Relaxed structures: CaCdGe

In CaCdGe, every Cd atom was replaced by Ag, In or Au. Each began in the structure of CaCdGe, and the atoms and the lattice relaxed within its symmetry.

CaCdGe (P-62m), relaxed in r2SCAN (VASP):
{"group": "P-62m", "cell": {"a": 7.316, "c": 4.475}, "sites": [["Ca", "3g", 0, 0.581, 0.5], ["Cd", "3f", 0, 0.2546, 0], ["Ge", "1b", 0, 0, 0.5], ["Ge", "2c", "1/3", "2/3", 0]]}

CaAgGe (P-62m), relaxed in PBEsol (VASP):
{"group": "P-62m", "cell": {"a": 7.008, "c": 4.388}, "sites": [["Ag", "3f", 0, 0.2403, 0], ["Ca", "3g", 0, 0.5721, 0.5], ["Ge", "1b", 0, 0, 0.5], ["Ge", "2c", "1/3", "2/3", 0]]}

CaInGe (P-62m), relaxed in PBEsol (VASP):
{"group": "P-62m", "cell": {"a": 7.394, "c": 4.545}, "sites": [["Ca", "3g", 0, 0.5946, 0.5], ["Ge", "1b", 0, 0, 0.5], ["Ge", "2c", "1/3", "2/3", 0], ["In", "3f", 0, 0.2513, 0]]}

CaAuGe (P-62m), relaxed in r2SCAN (VASP):
{"group": "P-62m", "cell": {"a": 7.023, "c": 4.402}, "sites": [["Au", "3f", 0, 0.247, 0], ["Ca", "3g", 0, 0.5743, 0.5], ["Ge", "1b", 0, 0, 0.5], ["Ge", "2c", "1/3", "2/3", 0]]}

CaAuGe (P-62m), relaxed in PBEsol (VASP):
{"group": "P-62m", "cell": {"a": 6.951, "c": 4.371}, "sites": [["Au", "3f", 0, 0.2461, 0], ["Ca", "3g", 0, 0.5743, 0.5], ["Ge", "1b", 0, 0, 0.5], ["Ge", "2c", "1/3", "2/3", 0]]}

CaInGe (P-62m), held on the lattice of CaCdGe, relaxed in r2SCAN (VASP):
{"group": "P-62m", "cell": {"a": 7.316, "c": 4.475}, "sites": [["Ca", "3g", 0, 0.5948, 0.5], ["Ge", "1b", 0, 0, 0.5], ["Ge", "2c", "1/3", "2/3", 0], ["In", "3f", 0, 0.2514, 0]]}

CaInGe (P-62m), held on the lattice of CaCdGe, relaxed in PBEsol (VASP):
{"group": "P-62m", "cell": {"a": 7.24, "c": 4.433}, "sites": [["Ca", "3g", 0, 0.5946, 0.5], ["Ge", "1b", 0, 0, 0.5], ["Ge", "2c", "1/3", "2/3", 0], ["In", "3f", 0, 0.2522, 0]]}
